Relaxed structures: WSe2

The crystal structure of WSe2 was changed from trigonal prismatic (2H) to Pmn21, R3m or P63mc. The composition was held, and the atoms and the lattice relaxed within each structure's symmetry.

WSe2 (P63/mmc), relaxed in LDA (VASP):
{"group": "P6_3/mmc", "cell": {"a": 3.254, "c": 12.829}, "sites": [["Se", "4f", "1/3", "2/3", 0.6198], ["W", "2c", "1/3", "2/3", 0.25]]}

WSe2 (P63/mmc), relaxed in r2SCAN+D3(BJ)-ATM (our DFT code):
{"group": "P6_3/mmc", "cell": {"a": 3.303, "c": 13.223}, "sites": [["Se", "4f", "1/3", "2/3", 0.6242], ["W", "2c", "1/3", "2/3", 0.25]]}

WSe2 (P63/mmc), relaxed in optB88-vdW (CP2K):
{"group": "P6_3/mmc", "cell": {"a": 3.333, "c": 13.299}, "sites": [["Se", "4f", "1/3", "2/3", 0.6233], ["W", "2c", "1/3", "2/3", 0.25]]}

WSe2 (Pmn21), relaxed in r2SCAN+D3(BJ) (our DFT code):
{"group": "Pmn2_1", "cell": {"a": 3.302, "b": 5.906, "c": 13.019}, "sites": [["Se", "2a", 0, 0.2086, 0.3881], ["Se", "2a", 0, 0.2981, 0.8504], ["Se", "2a", 0, 0.6343, 0.1002], ["Se", "2a", 0, 0.8707, 0.6379], ["W", "2a", 0, 0.0238, 0.0007], ["W", "2a", 0, 0.5978, 0.4876]]}

WSe2 (Pmn21), relaxed in rVV10 (our DFT code):
{"group": "Pmn2_1", "cell": {"a": 3.355, "b": 6.007, "c": 13.069}, "sites": [["Se", "2a", 0, 0.2146, 0.3864], ["Se", "2a", 0, 0.2915, 0.848], ["Se", "2a", 0, 0.6283, 0.1019], ["Se", "2a", 0, 0.8755, 0.6403], ["W", "2a", 0, 0.0181, 0.0011], ["W", "2a", 0, 0.6041, 0.4873]]}

WSe2 (Pmn21), relaxed in LDA (VASP):
{"group": "Pmn2_1", "cell": {"a": 3.257, "b": 5.861, "c": 12.656}, "sites": [["Se", "2a", 0, 0.2136, 0.3856], ["Se", "2a", 0, 0.2911, 0.846], ["Se", "2a", 0, 0.6323, 0.1027], ["Se", "2a", 0, 0.8706, 0.6422], ["W", "2a", 0, 0.0194, 0.0015], ["W", "2a", 0, 0.6006, 0.4869]]}

WSe2 (Pmn21), relaxed in r2SCAN+D3(BJ)-ATM (our DFT code):
{"group": "Pmn2_1", "cell": {"a": 3.304, "b": 5.913, "c": 13.198}, "sites": [["Se", "2a", 0, 0.207, 0.3894], ["Se", "2a", 0, 0.3001, 0.8523], ["Se", "2a", 0, 0.636, 0.0989], ["Se", "2a", 0, 0.8698, 0.636], ["W", "2a", 0, 0.0256, 0.0005], ["W", "2a", 0, 0.5963, 0.4878]]}

WSe2 (Pmn21), relaxed in optB88-vdW (CP2K):
{"group": "Pmn2_1", "cell": {"a": 3.336, "b": 5.958, "c": 13.239}, "sites": [["Se", "2a", 0, 0.2049, 0.3884], ["Se", "2a", 0, 0.3013, 0.8508], ["Se", "2a", 0, 0.6373, 0.0999], ["Se", "2a", 0, 0.8674, 0.6375], ["W", "2a", 0, 0.0275, 0.0008], ["W", "2a", 0, 0.595, 0.4875]]}

WSe2 (R3m), relaxed in LDA (VASP):
{"group": "R3m", "cell": {"a": 3.258, "c": 19.241}, "sites": [["Se", "3a", 0, 0, 0.2466], ["Se", "3a", 0, 0, 0.4201], ["W", "3a", 0, 0, 0]]}

WSe2 (R3m), relaxed in r2SCAN+D3(BJ)-ATM (our DFT code):
{"group": "R3m", "cell": {"a": 3.305, "c": 19.86}, "sites": [["Se", "3a", 0, 0, 0.2497], ["Se", "3a", 0, 0, 0.417], ["W", "3a", 0, 0, 0]]}

WSe2 (R3m), relaxed in optB88-vdW (CP2K):
{"group": "R3m", "cell": {"a": 3.335, "c": 19.942}, "sites": [["Se", "3a", 0, 0, 0.5822], ["Se", "3a", 0, 0, 0.7511], ["W", "3a", 0, 0, 0]]}

WSe2 (P63mc), relaxed in r2SCAN+D3(BJ) (our DFT code):
{"group": "P6_3mc", "cell": {"a": 3.3, "c": 26.337}, "sites": [["Se", "2a", 0, 0, 0.0643], ["Se", "2a", 0, 0, 0.4381], ["Se", "2b", "1/3", "2/3", 0.6897], ["Se", "2b", "1/3", "2/3", 0.8159], ["W", "2b", "1/3", "2/3", 0.0012], ["W", "2b", "1/3", "2/3", 0.2528]]}

WSe2 (P63mc), relaxed in rVV10 (our DFT code):
{"group": "P6_3mc", "cell": {"a": 3.356, "c": 26.458}, "sites": [["Se", "2a", 0, 0, 0.0654], ["Se", "2a", 0, 0, 0.4373], ["Se", "2b", "1/3", "2/3", 0.6886], ["Se", "2b", "1/3", "2/3", 0.8167], ["W", "2b", "1/3", "2/3", 0.0014], ["W", "2b", "1/3", "2/3", 0.2526]]}

WSe2 (P63mc), relaxed in LDA (VASP):
{"group": "P6_3mc", "cell": {"a": 3.258, "c": 25.967}, "sites": [["Se", "2a", 0, 0, 0.0647], ["Se", "2a", 0, 0, 0.4362], ["Se", "2b", "1/3", "2/3", 0.6893], ["Se", "2b", "1/3", "2/3", 0.8178], ["W", "2b", "1/3", "2/3", 0.0005], ["W", "2b", "1/3", "2/3", 0.2535]]}

WSe2 (P63mc), relaxed in r2SCAN+D3(BJ)-ATM (our DFT code):
{"group": "P6_3mc", "cell": {"a": 3.305, "c": 26.665}, "sites": [["Se", "2a", 0, 0, 0.0634], ["Se", "2a", 0, 0, 0.4388], ["Se", "2b", "1/3", "2/3", 0.6906], ["Se", "2b", "1/3", "2/3", 0.8152], ["W", "2b", "1/3", "2/3", 0.0011], ["W", "2b", "1/3", "2/3", 0.2529]]}

WSe2 (P63mc), relaxed in optB88-vdW (CP2K):
{"group": "P6_3mc", "cell": {"a": 3.335, "c": 26.741}, "sites": [["Se", "2a", 0, 0, 0.0642], ["Se", "2a", 0, 0, 0.4383], ["Se", "2b", "1/3", "2/3", 0.6898], ["Se", "2b", "1/3", "2/3", 0.8157], ["W", "2b", "1/3", "2/3", 0.0013], ["W", "2b", "1/3", "2/3", 0.2528]]}
